Relaxed structures: NaAlPH

One point defect at a time was put into NaAlPH: P vacancy; O interstitial; Cu interstitial. The perfect cell has 72 atoms. Its lattice was held, and the atoms relaxed.

NaAlPH (P63mc), relaxed in r2SCAN:
{"group": "P6_3mc", "cell": {"a": 3.858, "c": 10.751}, "sites": [["Al", "2a", 0, 0, 0.2622], ["H", "2a", 0, 0, 0.4169], ["Na", "2b", "1/3", "2/3", 0.9998], ["P", "2b", "1/3", "2/3", 0.6904]]}

NaAlPH (P63mc), relaxed in r2SCAN+D3(BJ):
{"group": "P6_3mc", "cell": {"a": 3.842, "c": 10.573}, "sites": [["Al", "2a", 0, 0, 0.2376], ["H", "2a", 0, 0, 0.081], ["Na", "2b", "1/3", "2/3", 0.5013], ["P", "2b", "1/3", "2/3", 0.8107]]}

A neutral P vacancy in NaAlPH (P63mc), 72-atom cell, spin-polarized, relaxed in r2SCAN:
{"group": "P3m1", "cell": {"a": 11.574, "c": 10.751}, "sites": [["Al", "3d", 0.2216, 0.1108, 0.239], ["Al", "3d", 0.2228, 0.4455, 0.7345], ["Al", "3d", 0.2237, 0.1118, 0.7368], ["Al", "3d", 0.2339, 0.4677, 0.2438], ["Al", "3d", 0.5551, 0.1102, 0.2376], ["Al", "3d", 0.5569, 0.1138, 0.7393], ["H", "3d", 0.2203, 0.1101, 0.0843], ["H", "3d", 0.2254, 0.4508, 0.5789], ["H", "3d", 0.2259, 0.113, 0.5822], ["H", "3d", 0.2344, 0.4689, 0.0888], ["H", "3d", 0.5552, 0.1104, 0.0829], ["H", "3d", 0.5584, 0.1168, 0.5845], ["Na", "1a", 0, 0, 0.9991], ["Na", "1b", "1/3", "2/3", 0.9867], ["Na", "1c", "2/3", "1/3", 0.0031], ["Na", "3d", 0.0998, 0.5499, 0.5017], ["Na", "3d", 0.1117, 0.2234, 0.4982], ["Na", "3d", 0.4448, 0.2224, 0.4966], ["Na", "6e", 0.0032, 0.3358, 0.0034], ["P", "1a", 0, 0, 0.3127], ["P", "1c", "2/3", "1/3", 0.3078], ["P", "3d", 0.1102, 0.5551, 0.8062], ["P", "3d", 0.1116, 0.2233, 0.8064], ["P", "3d", 0.444, 0.222, 0.8131], ["P", "6e", 0.0049, 0.3376, 0.3077]]}

A neutral P vacancy in NaAlPH (P63mc), 72-atom cell, spin-polarized, relaxed in PBEsol:
{"group": "P3m1", "cell": {"a": 11.544, "c": 10.721}, "sites": [["Al", "3d", 0.0976, 0.1951, 0.7555], ["Al", "3d", 0.1094, 0.5547, 0.2634], ["Al", "3d", 0.1105, 0.2211, 0.2662], ["Al", "3d", 0.1117, 0.5559, 0.7609], ["Al", "3d", 0.4433, 0.2216, 0.7625], ["Al", "3d", 0.4479, 0.2239, 0.2605], ["H", "3d", 0.0979, 0.1959, 0.9124], ["H", "3d", 0.1069, 0.5535, 0.4198], ["H", "3d", 0.1078, 0.2156, 0.4237], ["H", "3d", 0.1131, 0.5566, 0.9174], ["H", "3d", 0.4434, 0.2217, 0.919], ["H", "3d", 0.4516, 0.2258, 0.4171], ["Na", "1a", 0, 0, 0.015], ["Na", "1b", "1/3", "2/3", 0.0004], ["Na", "1c", "2/3", "1/3", 0.9956], ["Na", "3d", 0.2216, 0.4432, 0.5013], ["Na", "3d", 0.2343, 0.1171, 0.497], ["Na", "3d", 0.5557, 0.1115, 0.5036], ["Na", "6e", 0.0012, 0.3304, 0.9955], ["P", "1b", "1/3", "2/3", 0.6855], ["P", "1c", "2/3", "1/3", 0.6911], ["P", "3d", 0.2216, 0.4433, 0.1925], ["P", "3d", 0.2234, 0.1117, 0.1931], ["P", "3d", 0.5553, 0.1105, 0.1845], ["P", "6e", 0.001, 0.3283, 0.6914]]}

A neutral P vacancy in NaAlPH (P63mc), 72-atom cell, spin-polarized, relaxed in r2SCAN+D3(BJ):
{"group": "P3m1", "cell": {"a": 11.526, "c": 10.573}, "sites": [["Al", "3d", 0.0987, 0.1973, 0.7556], ["Al", "3d", 0.1096, 0.5548, 0.2633], ["Al", "3d", 0.1105, 0.221, 0.2659], ["Al", "3d", 0.1117, 0.5559, 0.7611], ["Al", "3d", 0.4435, 0.2217, 0.7625], ["Al", "3d", 0.4474, 0.2237, 0.2607], ["H", "3d", 0.0985, 0.197, 0.9127], ["H", "3d", 0.1075, 0.5537, 0.42], ["H", "3d", 0.1076, 0.2152, 0.4236], ["H", "3d", 0.113, 0.5565, 0.9179], ["H", "3d", 0.4435, 0.2218, 0.9193], ["H", "3d", 0.4505, 0.2253, 0.4175], ["Na", "1a", 0, 0, 0.0131], ["Na", "1b", "1/3", "2/3", 0.9997], ["Na", "1c", "2/3", "1/3", 0.9956], ["Na", "3d", 0.2216, 0.4433, 0.5006], ["Na", "3d", 0.2332, 0.1166, 0.4973], ["Na", "3d", 0.5557, 0.1114, 0.5023], ["Na", "6e", 0.0012, 0.3306, 0.9954], ["P", "1b", "1/3", "2/3", 0.6861], ["P", "1c", "2/3", "1/3", 0.6913], ["P", "3d", 0.2216, 0.4432, 0.1927], ["P", "3d", 0.2232, 0.1116, 0.1929], ["P", "3d", 0.5553, 0.1106, 0.1855], ["P", "6e", 0.0008, 0.3289, 0.6914]]}

A neutral O interstitial in NaAlPH (P63mc), 72-atom cell, relaxed in r2SCAN:
73
Lattice="0 0 -10.7506 -5.7871 -10.0236 0 -5.7871 10.0236 0" pbc="T T T"
Na -5.784 -7.81 -10.721
Na -3.858 -4.451 -10.717
Na -9.631 -1.151 -10.73
Na -5.79 -1.151 -10.73
Na -7.711 2.197 -10.723
Na -3.849 2.214 -10.721
Na -5.776 5.573 -10.717
H -9.607 3.338 -9.871
H -5.814 3.338 -9.871
H -7.711 -6.635 -9.832
H -9.563 -3.389 -9.791
H -5.858 -3.389 -9.791
H -1.923 -3.32 -9.842
H -7.711 -0.05 -9.832
H -3.853 -0.07 -9.847
H -5.781 9.954 -9.847
Al -1.923 -3.333 -8.181
Al -7.711 -0.036 -8.169
Al -3.858 -0.039 -8.186
Al -9.623 3.32 -8.214
Al -5.798 3.32 -8.214
Al -1.923 3.322 -8.173
Al -5.775 9.985 -8.186
Al -9.615 -3.381 -8.128
Al -5.806 -3.381 -8.128
P -5.761 -7.824 -7.463
P -3.873 2.2 -7.463
P -3.84 -4.477 -7.426
P -9.637 -1.145 -7.387
P -5.784 -1.145 -7.387
P -1.923 -1.12 -7.382
P -7.711 2.201 -7.418
P -5.794 5.547 -7.426
P -7.711 -4.511 -7.288
Na -9.637 1.087 -5.363
Na -5.785 1.087 -5.363
Na -1.923 1.202 -5.376
Na -7.711 4.432 -5.358
Na -5.526 -5.647 -5.343
Na -7.711 -2.25 -5.314
Na -3.839 -2.222 -5.345
Na -4.108 4.376 -5.343
Na -5.795 7.802 -5.345
H -7.711 -5.841 -5.185
O -7.711 -6.622 -4.605
H -5.739 -3.386 -4.467
H -11.554 0.013 -4.466
H -7.711 0.015 -4.456
H -3.867 0.013 -4.466
H -7.711 6.649 -4.455
H -3.895 6.637 -4.467
H -9.581 3.3 -4.42
H -5.84 3.3 -4.42
Al -5.788 -10.01 -2.804
Al -7.711 -6.621 -2.817
Al -5.76 -3.359 -2.804
Al -7.711 -0.008 -2.794
Al -3.846 0.013 -2.804
Al -9.624 3.322 -2.752
Al -5.798 3.322 -2.752
Al -7.711 6.672 -2.79
Al -3.874 6.665 -2.804
P -7.711 -2.251 -2.068
P -1.923 1.158 -2.061
P -5.763 -5.569 -1.998
P -3.846 -2.219 -2.033
P -9.638 1.092 -2
P -5.783 1.092 -2
P -7.711 4.455 -1.987
P -3.871 4.454 -1.998
P -5.788 7.804 -2.033
Na -7.711 -4.47 -0.001
Na -1.923 -1.11 -0.005

A neutral O interstitial in NaAlPH (P63mc), 72-atom cell, relaxed in PBEsol:
73
Lattice="0 0 -10.721 -5.7722 -9.9978 0 -5.7722 9.9978 0" pbc="T T T"
Na -5.773 -7.79 -10.687
Na -3.852 -4.433 -10.677
Na -9.605 -1.156 -10.692
Na -5.777 -1.156 -10.692
Na -7.691 2.186 -10.681
Na -3.836 2.208 -10.687
Na -5.757 5.565 -10.677
H -9.587 3.331 -9.871
H -5.795 3.331 -9.871
H -7.691 -6.613 -9.821
H -9.524 -3.39 -9.773
H -5.857 -3.39 -9.773
H -1.918 -3.302 -9.836
H -7.691 -0.059 -9.826
H -3.842 -0.073 -9.841
H -5.767 9.924 -9.841
Al -1.918 -3.318 -8.161
Al -3.85 -0.041 -8.165
Al -9.599 3.311 -8.199
Al -5.783 3.311 -8.199
Al -5.76 9.956 -8.165
Al -9.585 -3.38 -8.096
Al -5.796 -3.38 -8.096
Al -7.691 -0.04 -8.15
Al -1.918 3.309 -8.147
P -5.743 -7.806 -7.428
P -3.827 -4.466 -7.393
P -7.691 2.193 -7.391
P -3.866 2.192 -7.428
P -5.782 5.531 -7.393
P -9.612 -1.145 -7.349
P -5.77 -1.145 -7.349
P -1.918 -1.113 -7.34
P -7.691 -4.51 -7.23
Na -1.918 1.205 -5.355
Na -5.492 -5.634 -5.31
Na -7.691 -2.241 -5.286
Na -3.827 -2.215 -5.322
Na -9.609 1.083 -5.344
Na -5.772 1.083 -5.344
Na -7.691 4.419 -5.342
Na -4.117 4.363 -5.31
Na -5.783 7.783 -5.322
H -7.691 -5.802 -5.236
O -7.691 -6.582 -4.623
H -5.718 -3.376 -4.479
H -11.522 0.014 -4.475
H -7.691 0.019 -4.461
H -3.86 0.014 -4.475
H -7.691 6.624 -4.459
H -3.891 6.622 -4.479
H -9.534 3.28 -4.417
H -5.847 3.28 -4.417
Al -5.775 -9.981 -2.8
Al -7.691 -6.585 -2.831
Al -5.74 -3.349 -2.801
Al -7.691 -0.008 -2.784
Al -3.835 0.017 -2.8
Al -3.869 6.649 -2.801
Al -7.691 6.652 -2.78
Al -9.592 3.31 -2.736
Al -5.79 3.31 -2.736
P -7.691 -2.249 -2.052
P -1.918 1.171 -2.054
P -5.744 -5.554 -1.981
P -3.835 -2.209 -2.012
P -9.613 1.085 -1.971
P -5.768 1.085 -1.971
P -3.865 4.444 -1.981
P -5.775 7.788 -2.012
P -7.691 4.446 -1.949
Na -7.691 -4.462 -0.004
Na -1.918 -1.1 -0.005

A neutral O interstitial in NaAlPH (P63mc), 72-atom cell, relaxed in r2SCAN+D3(BJ):
73
Lattice="0 0 -10.5725 -5.7632 -9.9821 0 -5.7632 9.9821 0" pbc="T T T"
Na -7.679 -4.45 -10.554
Na -1.915 -1.103 -10.566
Na -5.76 -7.781 -10.532
Na -3.841 -4.428 -10.527
Na -9.592 -1.149 -10.54
Na -5.766 -1.149 -10.54
Na -7.679 2.185 -10.533
Na -3.835 2.201 -10.532
Na -5.753 5.554 -10.527
H -7.679 -6.616 -9.697
H -9.53 -3.368 -9.653
H -5.827 -3.368 -9.653
H -1.915 -3.301 -9.701
H -7.679 -0.051 -9.689
H -3.838 -0.07 -9.706
H -9.565 3.324 -9.732
H -5.792 3.324 -9.732
H -5.756 9.912 -9.706
Al -3.843 -0.038 -8.05
Al -9.583 3.307 -8.081
Al -5.775 3.307 -8.081
Al -5.751 9.944 -8.05
Al -9.578 -3.365 -7.996
Al -5.779 -3.365 -7.996
Al -1.915 -3.316 -8.047
Al -7.679 -0.035 -8.033
Al -1.915 3.304 -8.044
P -5.737 -7.79 -7.329
P -3.823 -4.457 -7.293
P -7.679 2.193 -7.282
P -3.858 2.192 -7.329
P -5.771 5.525 -7.293
P -7.679 -4.492 -7.168
P -9.597 -1.139 -7.25
P -5.76 -1.139 -7.25
P -1.915 -1.113 -7.246
Na -9.598 1.087 -5.259
Na -5.759 1.087 -5.259
Na -1.915 1.191 -5.276
Na -7.679 4.412 -5.255
Na -5.507 -5.62 -5.239
Na -7.679 -2.24 -5.217
Na -3.824 -2.215 -5.243
Na -4.087 4.362 -5.239
Na -5.77 7.767 -5.243
H -7.679 -5.812 -5.136
O -7.679 -6.588 -4.546
H -5.72 -3.379 -4.416
H -11.51 0.016 -4.416
H -7.679 0.012 -4.405
H -3.847 0.016 -4.416
H -9.54 3.284 -4.364
H -5.817 3.284 -4.364
H -7.679 6.617 -4.405
H -3.874 6.603 -4.416
Al -5.765 -9.969 -2.76
Al -7.679 -6.591 -2.763
Al -5.737 -3.348 -2.758
Al -3.829 0.014 -2.76
Al -3.857 6.634 -2.758
Al -7.679 -0.011 -2.749
Al -9.583 3.306 -2.702
Al -5.774 3.306 -2.702
Al -7.679 6.642 -2.747
P -7.679 -2.244 -2.021
P -3.83 -2.211 -1.993
P -9.598 1.085 -1.955
P -5.759 1.085 -1.955
P -1.915 1.153 -2.013
P -5.764 7.771 -1.993
P -5.737 -5.547 -1.946
P -7.679 4.437 -1.939
P -3.857 4.435 -1.946

A neutral Cu interstitial in NaAlPH (P63mc), 72-atom cell, spin-polarized, relaxed in r2SCAN:
{"group": "P3m1", "cell": {"a": 11.574, "c": 10.751}, "sites": [["Al", "1a", 0, 0, 0.2388], ["Al", "1a", 0, 0, 0.7362], ["Al", "1b", "1/3", "2/3", 0.2375], ["Al", "1b", "1/3", "2/3", 0.736], ["Al", "1c", "2/3", "1/3", 0.2359], ["Al", "1c", "2/3", "1/3", 0.705], ["Al", "6e", 0.0035, 0.3346, 0.2376], ["Al", "6e", 0.3349, 0.0017, 0.7384], ["Cu", "1c", "2/3", "1/3", 0.9221], ["H", "1a", 0, 0, 0.084], ["H", "1a", 0, 0, 0.582], ["H", "1b", "1/3", "2/3", 0.0828], ["H", "1b", "1/3", "2/3", 0.5815], ["H", "1c", "2/3", "1/3", 0.0722], ["H", "1c", "2/3", "1/3", 0.5534], ["H", "6e", 0.008, 0.3363, 0.0825], ["H", "6e", 0.3376, 0.0036, 0.5836], ["Na", "3d", 0.1116, 0.2233, 0.9969], ["Na", "3d", 0.1131, 0.5565, 0.9973], ["Na", "3d", 0.2222, 0.4443, 0.5033], ["Na", "3d", 0.2232, 0.1116, 0.5012], ["Na", "3d", 0.4113, 0.2057, 0.0106], ["Na", "3d", 0.5525, 0.105, 0.4917], ["P", "3d", 0.1109, 0.2219, 0.3123], ["P", "3d", 0.1121, 0.556, 0.3098], ["P", "3d", 0.2214, 0.1107, 0.8085], ["P", "3d", 0.2222, 0.4443, 0.8073], ["P", "3d", 0.4436, 0.2218, 0.3018], ["P", "3d", 0.5606, 0.1213, 0.8063]]}

A neutral Cu interstitial in NaAlPH (P63mc), 72-atom cell, spin-polarized, relaxed in PBEsol:
{"group": "P3m1", "cell": {"a": 11.544, "c": 10.721}, "sites": [["Al", "1a", 0, 0, 0.2987], ["Al", "1a", 0, 0, 0.7641], ["Al", "1b", "1/3", "2/3", 0.264], ["Al", "1b", "1/3", "2/3", 0.7623], ["Al", "1c", "2/3", "1/3", 0.264], ["Al", "1c", "2/3", "1/3", 0.7613], ["Al", "6e", 0.0016, 0.3372, 0.7624], ["Al", "6e", 0.3316, 0.0002, 0.2614], ["Cu", "1a", 0, 0, 0.0803], ["H", "1a", 0, 0, 0.4521], ["H", "1a", 0, 0, 0.9296], ["H", "1b", "1/3", "2/3", 0.4203], ["H", "1b", "1/3", "2/3", 0.9187], ["H", "1c", "2/3", "1/3", 0.42], ["H", "1c", "2/3", "1/3", 0.9178], ["H", "6e", 0.0007, 0.3298, 0.4179], ["H", "6e", 0.0039, 0.3421, 0.9192], ["Na", "3d", 0.1107, 0.5554, 0.4957], ["Na", "3d", 0.1146, 0.2291, 0.5082], ["Na", "3d", 0.2233, 0.4467, 0.0022], ["Na", "3d", 0.2551, 0.1276, 0.9882], ["Na", "3d", 0.4431, 0.2216, 0.4981], ["Na", "3d", 0.5552, 0.1105, 0.0021], ["P", "3d", 0.1053, 0.2106, 0.1932], ["P", "3d", 0.111, 0.5555, 0.1911], ["P", "3d", 0.2228, 0.4457, 0.6881], ["P", "3d", 0.2233, 0.1116, 0.697], ["P", "3d", 0.4454, 0.2227, 0.1897], ["P", "3d", 0.5558, 0.1115, 0.686]]}

A neutral Cu interstitial in NaAlPH (P63mc), 72-atom cell, spin-polarized, relaxed in r2SCAN+D3(BJ):
{"group": "P3m1", "cell": {"a": 11.526, "c": 10.573}, "sites": [["Al", "1a", 0, 0, 0.2971], ["Al", "1a", 0, 0, 0.7618], ["Al", "1b", "1/3", "2/3", 0.2637], ["Al", "1b", "1/3", "2/3", 0.763], ["Al", "1c", "2/3", "1/3", 0.2645], ["Al", "1c", "2/3", "1/3", 0.7614], ["Al", "6e", 0, 0.332, 0.2618], ["Al", "6e", 0.0013, 0.3366, 0.7624], ["Cu", "1a", 0, 0, 0.0774], ["H", "1a", 0, 0, 0.4506], ["H", "1a", 0, 0, 0.9263], ["H", "1b", "1/3", "2/3", 0.4203], ["H", "1b", "1/3", "2/3", 0.9197], ["H", "1c", "2/3", "1/3", 0.4208], ["H", "1c", "2/3", "1/3", 0.9183], ["H", "6e", 0.0011, 0.3306, 0.4186], ["H", "6e", 0.003, 0.3405, 0.9195], ["Na", "3d", 0.1111, 0.5555, 0.496], ["Na", "3d", 0.1146, 0.2291, 0.5067], ["Na", "3d", 0.223, 0.446, 0.0014], ["Na", "3d", 0.2548, 0.1274, 0.989], ["Na", "3d", 0.4433, 0.2216, 0.4978], ["Na", "3d", 0.5553, 0.1105, 0.0015], ["P", "3d", 0.106, 0.2121, 0.1934], ["P", "3d", 0.111, 0.5555, 0.191], ["P", "3d", 0.2228, 0.4456, 0.6892], ["P", "3d", 0.2233, 0.1117, 0.6958], ["P", "3d", 0.4454, 0.2227, 0.191], ["P", "3d", 0.5557, 0.1114, 0.6869]]}
